Relaxed structures: CdTe

In CdTe, a fraction x of the Cd atoms was replaced by Be. Every composition used one cell of 8 atoms with 4 of these sites, and the atoms and the lattice relaxed.

CdTe (F-43m), relaxed in rSCAN (VASP):
{"group": "F-43m", "cell": {"a": 6.561}, "sites": [["Cd", "4a", 0, 0, 0], ["Te", "4c", 0.25, 0.25, 0.25]]}

BeCd3Te4 (P-43m), relaxed in PBEsol (VASP):
{"group": "P-43m", "cell": {"a": 6.268}, "sites": [["Be", "1a", 0, 0, 0], ["Cd", "3c", 0, 0.5, 0.5], ["Te", "4e", 0.2276, 0.2276, 0.2276]]}

Be3CdTe4 (P-43m), relaxed in PBEsol (VASP):
{"group": "P-43m", "cell": {"a": 5.844}, "sites": [["Be", "3d", 0, 0, 0.5], ["Cd", "1b", 0.5, 0.5, 0.5], ["Te", "4e", 0.2312, 0.2312, 0.7688]]}

Be3CdTe4 (P-43m), relaxed in LDA (Quantum ESPRESSO):
{"group": "P-43m", "cell": {"a": 5.785}, "sites": [["Be", "3d", 0, 0, 0.5], ["Cd", "1b", 0.5, 0.5, 0.5], ["Te", "4e", 0.2311, 0.2311, 0.7689]]}
